Hexagonal NbMoN2 from first principles

NbMoN2 was modelled from WMoN2 (P63/mmc; itself made from MoN by substitution) by replacing W by Nb.

Method
GPAW relaxed the cell in PBE, with GPAW's PBE PAW data sets, plane waves to 850 eV, Gaussian smearing of 0.1 eV. A copy was also relaxed with the machine-learned potential MACE-MPA-0, rSCAN (VASP) and optB88-vdW (VASP).

Computing times, on virtual CPUs of a shared server
Method | k-points | One run
PBE (GPAW) | 15×15×3 | 3 min on 2 CPUs
optB88-vdW (VASP) | 15×15×3 | not given
rSCAN (VASP) | 15×15×3 | not given
MACE-MPA-0 | n/a | under 1 s on 1 CPU
One run is the wall time to compute the 8-atom cell from scratch, at fixed geometry with those k-points, plus any analysis of its bands, orbitals and charges, which differs between methods.

The density of states is a broadened average over interpolated bands, and can be 20% or more from the value at the Fermi level itself.

Structure
Hexagonal, P63/mmc (No. 194), with a = 2.884 Å, c = 11.563 Å
N 4f (1/3, 2/3, 0.1320)
Mo 2b (0, 0, 1/4)
Nb 2a (0, 0, 0)

Properties
Property | Method and value
Formation energy (eV/atom) | PBE gives −0.726, MACE-MPA-0 gives −0.700, rSCAN gives −0.847, optB88-vdW gives −0.876
Volume per atom (Å³) | PBE gives 10.41, MACE-MPA-0 gives 10.39, rSCAN gives 10.45, optB88-vdW gives 10.59
Bulk modulus (GPa) | MACE-MPA-0 gives 424
Density of states at E_F (states/eV per atom) | PBE gives 0.33, rSCAN gives 0.31, optB88-vdW gives 0.33

It has no band gap in PBE, and the states at the Fermi level are mainly Nb d and Mo d.

Stability
At 0 K, MACE-MPA-0 finds no imaginary vibration in a supercell of 32 atoms.